Y8C2Se3S (C2/m)

This crystal was derived from Y4CS2 (Cmmm) by replacing 75% of the S by Se in an ordered pattern.

Structure relaxed by r2SCAN in the program VASP. Also run on that structure: OFR2 (VASP). Relaxed separately: PBEsol (Quantum ESPRESSO) and the machine-learned potential PET-OMAD-S.

Computing times, on virtual CPUs of a shared Intel Xeon server
Method | k-points | One run
r2SCAN (VASP) | 5×5×5 | not given
PBEsol (Quantum ESPRESSO) | 5×5×5 | 5.4 min on 8 CPUs
OFR2 (VASP) | 5×5×5 | not given
PET-OMAD-S | n/a | under 1 s on 1 CPU
One run is the wall time to compute the 14-atom cell from scratch, at fixed geometry with those k-points, plus any analysis of its bands, orbitals and charges, which differs between methods.

The formation energy's elemental references include diamond-cubic C and the S8 molecule. OFR2 is an orbital-free form of r2SCAN, made for metals, which takes the density's Laplacian in place of the kinetic energy density. The density of states is a broadened average over interpolated bands, and can be 20% or more from the value at the Fermi level itself.

The crystal is monoclinic (C2/m). Its primitive cell in POSCAR format:
Y8C2Se3S
1.0
0 0 -7.7051
-3.9285 -5.5343 -3.8525
-4.0226 5.6028 -3.8525
C Se S Y
2 3 1 8
Direct
0.25 0.5 0.5
0.75 0.5 0.5
0.25 0.5 0
0.75 0.5 0
0.25 0 0.5
0.75 0 0.5
0.2869 0.7135 0.7128
0.7851 0.7184 0.7114
0.7149 0.2816 0.2886
0.2131 0.2865 0.2872
0.2402 0.7283 0.2824
0.7491 0.7283 0.2824
0.2598 0.2717 0.7176
0.7509 0.2717 0.7176

Method | Formation energy (eV/atom) | Volume per atom (Å³) | Bulk modulus (GPa) | Density of states within 0.4 eV of E_F (states/eV per atom)
r2SCAN | −1.408 | 24.37 | n/a | 0.51
PBEsol | −1.255 | 23.56 | n/a | 0.57
PET-OMAD-S | −1.258 | 23.76 | 67 | n/a
OFR2 | n/a | n/a | n/a | 0.56

It has no band gap in r2SCAN, and the states at the Fermi level are mainly Y d.

At 0 K, PET-OMAD-S finds no imaginary vibration at the zone centre. Its r2SCAN energy of mixing from Y4CS2 and Y4CSe2 in the Cmmm structure is +3 meV/atom.